Computed properties of IrRh5Si4 (C2/m)

IrRh5Si4 was built from Ir3Si2 (P-3m1) by replacing 83.3% of the Ir by Rh in an ordered pattern.

How was it computed?
We optimised the atoms and lattice with plane-wave r2SCAN, keeping the symmetry. For comparison we relaxed it with PBEsol and the machine-learned potential MACE-MPA-0.

Computing times, on virtual CPUs of a shared AMD EPYC server
Method | k-points | One run
r2SCAN | 8×8×8 | 2.2 min on 1 CPU
PBEsol | 8×8×8 | 84 s on 1 CPU
r2SCAN+SOC | 8×8×8 | 2.9 min on 4 CPUs
MACE-MPA-0 | n/a | under 1 s on 1 CPU
One run is the wall time to compute the 10-atom cell from scratch, at fixed geometry with those k-points, plus any analysis of its bands, orbitals and charges, which differs between methods.

The density of states is a broadened average over interpolated bands, and can be 20% or more from the value at the Fermi level itself.

Where are the atoms?
The crystal is monoclinic (C2/m). Its primitive cell in fractional coordinates:
a, b, c = 3.962, 6.457, 6.454 Å; α, β, γ = 75.68°, 72.13°, 107.87°
Si 0.3337 0.4346 0.7672
Si 0.3329 0.9333 0.2676
Si 0.6663 0.5654 0.2328
Si 0.6671 0.0667 0.7324
Rh 0 0 0
Rh 0.3338 0.6702 0.0027
Rh 0.3328 0.1682 0.5026
Rh 0.6662 0.3298 0.9973
Rh 0.6672 0.8318 0.4974
Ir 0 0.5 0.5

What does the calculation predict?
Property | Method and value
Formation energy (eV/atom) | r2SCAN gives −0.822, PBEsol gives −0.818, MACE-MPA-0 gives −0.777
Volume per atom (Å³) | r2SCAN gives 13.85, PBEsol gives 13.74, MACE-MPA-0 gives 14.18
Bulk modulus (GPa) | PBEsol gives 235, MACE-MPA-0 gives 215
Density of states within 0.4 eV of E_F (states/eV per atom) | r2SCAN gives 0.24, PBEsol gives 0.25
Shear modulus (GPa) | PBEsol gives 101, MACE-MPA-0 gives 91

It has no band gap in r2SCAN.

What is known of its stability?
At 0 K, r2SCAN finds no imaginary vibration at the zone centre. Its r2SCAN energy of mixing from Ir3Si2 and Rh3Si2 in the P-3m1 structure is +6 meV/atom.